Computed properties of Sc6SiTe4S (C2/m)

Sc6SiTe4S was derived from Sc6GeS5 (C2/m) by replacing 80% of the S by Te in an ordered pattern, then replacing Ge by Si.

Our DFT code relaxed the cell in r2SCAN, with our DFT code's soft PAW datasets, plane waves to 500 eV, Gaussian smearing of 0.1 eV. A copy was also relaxed with the hybrid HSE06 (our DFT code), PBEsol (our DFT code) and the machine-learned potential PET-MAD-S 1.6.

Computing times, on virtual CPUs of a shared AMD EPYC server
Method | k-points | One run
r2SCAN (our DFT code) | 6×6×5 | 2 min on 1 CPU
r2SCAN (VASP) | 6×6×5 | not given
PBEsol (our DFT code) | 6×6×5 | 72 s on 1 CPU
r2SCAN+rVV10 (our DFT code) | 6×6×5 | 87 s on 2 CPUs
OFR2 (VASP) | 6×6×5 | not given
HSE06 (our DFT code) | 6×6×5 | 89 s on 8 CPUs
PET-MAD-S 1.6 | n/a | under 1 s on 1 CPU
One run is the wall time to compute the 12-atom cell from scratch, at fixed geometry with those k-points, plus any analysis of its bands, orbitals and charges, which differs between methods.

The formation energy's elemental references include the S8 molecule. HSE06 tends to make a metal's bands too wide and its moments too large, so a GGA is often nearer to measurement. The density of states is a broadened average over interpolated bands, and can be 20% or more from the value at the Fermi level itself.

Property | r2SCAN | HSE06 | PBEsol | PET-MAD-S 1.6
Formation energy (eV/atom) | −1.392 | −1.360 | −1.267 | −1.392
Volume per atom (Å³) | 23.57 | 23.27 | 22.50 | 23.53
Bulk modulus (GPa) | n/a | n/a | 72 | 61
Density of states within 0.4 eV of E_F (states/eV per atom) | 0.50 | 0.39 | 0.53 | n/a
Shear modulus (GPa) | n/a | n/a | 42 | 37
Debye temperature from elasticity (K) | n/a | n/a | 333 | 315
Highest phonon at Γ (cm⁻¹) | n/a | 405 | 387 | 375

It has no band gap in r2SCAN, and the states at the Fermi level are mainly Sc d. It has none in HSE06 either.

At 0 K, PBEsol finds no imaginary vibration at the zone centre.

{"space_group": "C2/m (No. 12)", "abc_angstrom": [6.998, 12.339, 6.993], "angles": [90, 110.47, 90], "sites": [["S", "2d", 0, 0.5, 0.5], ["Te", "4g", 0, 0.3261, 0], ["Te", "4h", 0, 0.1741, 0.5], ["Sc", "4i", 0.768, 0, 0.23], ["Sc", "8j", 0.2497, 0.1372, 0.2502], ["Si", "2a", 0, 0, 0]]}